Relaxed structures: CuGeAsSe

One point defect at a time was put into CuGeAsSe: Cu-on-As antisite; Se interstitial. The perfect cell has 28 atoms. Its lattice was held, and the atoms relaxed.

A neutral Cu-on-As antisite in CuGeAsSe (R3m), 28-atom cell, relaxed in r2SCAN:
{"group": "R3", "cell": {"a": 10.447, "c": 19.325}, "sites": [["As", "9b", 0.046, 0.8113, 0.827], ["As", "9b", 0.1384, 0.4313, 0.1596], ["Cu", "3a", 0, 0, 0.1551], ["Cu", "3a", 0, 0, 0.3004], ["Cu", "9b", 0.0448, 0.8149, 0.9505], ["Cu", "9b", 0.1427, 0.4297, 0.283], ["Ge", "3a", 0, 0, 0.7749], ["Ge", "9b", 0.0419, 0.806, 0.4416], ["Ge", "9b", 0.1512, 0.4379, 0.7821], ["Se", "3a", 0, 0, 0.6521], ["Se", "9b", 0.0458, 0.8051, 0.3164], ["Se", "9b", 0.1404, 0.4267, 0.6567]]}

A neutral Cu-on-As antisite in CuGeAsSe (R3m), 28-atom cell, relaxed in PBEsol:
{"group": "R3", "cell": {"a": 10.413, "c": 19.184}, "sites": [["As", "9b", 0.0463, 0.811, 0.6847], ["As", "9b", 0.1381, 0.4309, 0.0176], ["Cu", "3a", 0, 0, 0.0174], ["Cu", "3a", 0, 0, 0.156], ["Cu", "9b", 0.0449, 0.8145, 0.8081], ["Cu", "9b", 0.1423, 0.4294, 0.1411], ["Ge", "3a", 0, 0, 0.6317], ["Ge", "9b", 0.0417, 0.8062, 0.2983], ["Ge", "9b", 0.1529, 0.4401, 0.6396], ["Se", "3a", 0, 0, 0.5075], ["Se", "9b", 0.0458, 0.8055, 0.1714], ["Se", "9b", 0.141, 0.4275, 0.5128]]}

A neutral Se interstitial in CuGeAsSe (R3m), 28-atom cell, relaxed in r2SCAN:
29
Lattice="1.9744 5.6995 -6.4415 -5.9231 -1.1399 -6.4415 -3.9487 4.5596 6.4415" pbc="T T T"
As -4.048 4.727 -10.484
Se -1.985 3.48 -7.152
Se -5.904 3.496 -7.142
Se -3.852 6.944 -7.06
Cu -5.843 5.767 -6.468
Cu -5.815 -1.027 -6.441
Cu -3.941 2.36 -6.431
Cu -1.96 5.716 -6.413
As -3.813 2.204 -4.059
As -7.619 2.455 -4.15
As -2.071 5.616 -4.058
As -5.759 5.797 -4.05
Ge -7.76 4.714 -3.158
Ge -0.051 4.59 -3.088
Ge -6.054 8.118 -3.099
Ge -1.858 1.102 -3.002
Ge -5.779 1.245 -3.009
Ge -3.93 4.415 -3.012
Ge -2.902 7.47 -2.6
Se -0.9 8.612 -2.16
Se -7.824 4.684 -0.74
Se -1.937 1.109 -0.625
Se -3.876 4.533 -0.621
Cu -3.863 6.911 -0.387
Cu -1.893 3.392 -0.051
Cu -5.916 3.522 0.025
Se -1.972 8.026 0.424
As -3.922 6.853 2.288
As -6.038 3.441 2.375

A neutral Se interstitial in CuGeAsSe (R3m), 28-atom cell, relaxed in PBEsol:
29
Lattice="1.968 5.681 -6.3946 -5.9039 -1.1362 -6.3946 -3.9359 4.5448 6.3946" pbc="T T T"
As -4.037 4.702 -10.488
Se -5.884 3.502 -7.062
Se -1.978 3.48 -7.08
Se -3.821 6.924 -6.985
Cu -5.852 5.794 -6.519
Cu -3.933 2.373 -6.408
Cu -1.93 5.708 -6.378
As -3.811 2.208 -4.051
As -7.634 2.429 -4.105
As -5.733 5.791 -4.076
As -2.049 5.631 -4.031
Ge -0.046 4.573 -3.074
Ge -7.73 4.702 -3.141
Ge -6.03 8.101 -3.097
Ge -1.876 1.101 -2.97
Ge -5.77 1.227 -2.997
Ge -3.915 4.418 -2.994
Ge -2.937 7.426 -2.517
Se -0.903 8.584 -2.039
Se -7.772 4.688 -0.712
Se -1.901 1.103 -0.582
Se -3.851 4.516 -0.585
Cu -3.894 6.866 -0.306
Cu -9.688 3.431 -0.156
Cu -1.873 3.383 -0.056
Cu -5.882 3.509 0.009
Se -1.987 7.975 0.508
As -3.932 6.817 2.27
As -5.986 3.431 2.353
